Relaxed structures: FeZnSnO4

One point defect at a time was put into FeZnSnO4: Fe-on-Sn antisite; Ar interstitial; H interstitial. The perfect cell has 28 atoms. Its lattice was held, and the atoms relaxed.

A neutral Fe-on-Sn antisite in FeZnSnO4 (Imma), 28-atom cell, spin-polarized, relaxed in r2SCAN:
28
Lattice="-5.9675 0 0 0 -6.2682 0 0 0 8.7908" pbc="T T T"
O -4.569 -1.543 0.046
O -1.403 -1.543 0.046
Zn -2.986 -4.761 1.19
O -0.002 -3.074 2.148
Fe -4.543 -1.656 2.089
Fe -1.428 -1.656 2.089
O -0.002 -0.122 2.088
O -2.986 -3.07 2.318
O -2.986 -0.149 2.336
Zn -0.002 -4.715 3.183
O -4.378 -1.572 4.327
O -1.594 -1.572 4.327
Sn -2.986 -3.138 4.39
Sn -2.986 -0.003 4.39
O -4.378 -4.703 4.455
O -1.594 -4.703 4.455
Zn -0.002 -1.56 5.599
O -2.986 -6.127 6.445
O -2.986 -3.204 6.462
O -0.002 -3.203 6.634
O -0.002 -6.154 6.694
Fe -4.543 -4.62 6.691
Fe -1.429 -4.62 6.691
Zn -2.986 -1.515 7.59
O -4.569 -4.732 8.735
O -1.403 -4.732 8.735
Fe -0.002 -3.137 8.784
Sn -0.002 -0.003 8.786

A neutral Fe-on-Sn antisite in FeZnSnO4 (Imma), 28-atom cell, spin-polarized, relaxed in PBEsol:
28
Lattice="-5.857 0 0 0 -6.3372 0 0 0 8.7641" pbc="T T T"
O -4.472 -1.572 0.039
O -1.389 -1.572 0.039
Zn -2.931 -4.824 1.211
O -0.002 -3.123 2.109
Fe -4.441 -1.69 2.071
Fe -1.42 -1.69 2.071
O -0.002 -0.153 2.08
O -2.931 -3.114 2.304
O -2.931 -0.163 2.318
Zn -0.002 -4.778 3.138
O -4.315 -1.591 4.309
O -1.546 -1.591 4.309
O -4.315 -4.753 4.445
O -1.546 -4.753 4.445
Sn -2.931 -3.172 4.377
Sn -2.931 -0.004 4.377
Zn -0.002 -1.566 5.616
O -2.931 -6.182 6.436
O -2.931 -3.231 6.45
O -0.002 -3.221 6.645
O -0.002 -6.192 6.674
Fe -4.441 -4.654 6.683
Fe -1.42 -4.654 6.683
Zn -2.931 -1.52 7.544
O -4.472 -4.773 8.715
O -1.389 -4.773 8.715
Fe -0.002 -3.173 8.759
Sn -0.002 -0.004 8.759

A neutral Ar interstitial in FeZnSnO4 (Imma), 28-atom cell, spin-polarized, relaxed in r2SCAN:
29
Lattice="-5.9675 0 0 0 -6.2682 0 0 0 8.7908" pbc="T T T"
Sn 0 -6.264 0.006
Ar -2.984 -3.131 0.004
Sn 0 -3.13 0.007
O -4.642 -1.463 0.086
O -1.325 -1.463 0.086
Zn -2.984 -4.915 1.409
O 0 -3.143 2.041
O 0 -0.002 2.107
Fe -4.678 -1.575 2.285
Fe -1.289 -1.575 2.285
O -2.984 -0.237 2.388
O -2.984 -3.141 2.454
Zn 0 -4.708 3.217
Sn -2.984 -6.263 4.402
O -4.401 -4.716 4.438
O -1.567 -4.716 4.438
Sn -2.984 -3.129 4.401
O -4.401 -1.541 4.364
O -1.566 -1.541 4.364
Zn 0 -1.551 5.584
O -2.984 -3.115 6.346
O -2.984 -6.02 6.415
Fe -4.68 -4.683 6.517
Fe -1.287 -4.683 6.517
O 0 -6.259 6.697
O 0 -3.115 6.763
Zn -2.984 -1.342 7.396
O -4.643 -4.796 8.718
O -1.325 -4.796 8.718

A neutral Ar interstitial in FeZnSnO4 (Imma), 28-atom cell, spin-polarized, relaxed in PBEsol:
29
Lattice="-5.857 0 0 0 -6.3372 0 0 0 8.7641" pbc="T T T"
Sn 0 -6.332 0.006
Ar -2.928 -3.163 0.007
Sn 0 -3.163 0.006
O -4.531 -1.469 0.092
O -1.325 -1.469 0.092
Zn -2.928 -4.975 1.403
O 0 -3.165 2.045
O 0 -0.008 2.112
Fe -4.592 -1.59 2.274
Fe -1.265 -1.59 2.274
O -2.928 -3.179 2.435
O -2.928 -0.244 2.367
Zn 0 -4.757 3.181
O -4.338 -1.56 4.334
O -1.519 -1.56 4.334
Sn -2.928 -6.332 4.388
O -4.338 -4.767 4.443
O -1.519 -4.767 4.443
Sn -2.928 -3.164 4.388
Zn 0 -1.57 5.596
O -2.928 -3.149 6.342
O -2.928 -6.084 6.409
Fe -4.591 -4.737 6.502
Fe -1.266 -4.737 6.502
O 0 -6.319 6.663
O 0 -3.163 6.731
Zn -2.928 -1.352 7.373
O -4.531 -4.858 8.683
O -1.326 -4.858 8.683

A neutral H interstitial in FeZnSnO4 (Imma), 28-atom cell, spin-polarized, relaxed in r2SCAN:
29
Lattice="-5.9675 0 0 0 -6.2682 0 0 0 8.7908" pbc="T T T"
O -1.432 -1.604 0.044
Sn -0.028 -0.027 0.005
Sn -0.012 -3.147 0.067
O -4.581 -1.585 0.088
Zn -2.992 -4.73 1.21
O -0.028 -0.094 2.048
O -0.009 -3.056 2.117
Fe -4.483 -1.586 2.22
Fe -1.515 -1.594 2.21
O -2.995 -0.119 2.324
O -2.987 -3.116 2.359
Zn -5.952 -4.746 3.145
O -1.564 -4.761 4.419
Sn -2.991 -3.173 4.402
O -4.366 -1.589 4.399
O -1.6 -1.592 4.401
Sn -2.976 -0.031 4.383
O -4.392 -4.762 4.455
Zn 0 -1.52 5.576
Fe -1.121 -4.54 6.414
O -2.914 -3.391 6.443
Fe -4.672 -4.682 6.55
O -3.161 -0.138 6.562
O -0.083 -6.219 6.732
O -5.857 -3.018 6.81
H -2.562 -5.876 7.125
Zn -3.038 -1.886 7.667
O -4.59 -4.719 8.736
O -1.406 -4.707 8.719

A neutral H interstitial in FeZnSnO4 (Imma), 28-atom cell, spin-polarized, relaxed in PBEsol:
29
Lattice="-5.857 0 0 0 -6.3372 0 0 0 8.7641" pbc="T T T"
Sn -0.031 -3.166 0.117
O -4.488 -1.588 0.138
O -1.465 -1.611 0.094
Sn -0.052 -0.012 0.058
Zn -2.95 -4.763 1.173
O -0.029 -3.077 2.139
O -0.04 -0.132 2.088
Fe -4.243 -1.593 2.187
Fe -1.684 -1.603 2.172
O -2.955 -6.335 2.332
O -2.964 -3.201 2.357
Zn -0.01 -4.79 3.111
O -4.314 -1.589 4.324
O -1.578 -1.602 4.323
Sn -2.958 -3.207 4.415
Sn -2.937 -0.002 4.383
O -4.36 -4.807 4.502
O -1.521 -4.79 4.476
Zn -0.012 -1.529 5.546
Fe -1.106 -4.522 6.466
O -2.887 -3.397 6.454
O -3.011 -0.166 6.523
Fe -4.594 -4.726 6.573
O -0.133 -6.297 6.735
H -2.062 -6.332 6.789
O -5.739 -3.02 6.806
Zn -3.031 -1.892 7.637
O -4.51 -4.765 8.686
O -1.406 -4.736 8.658
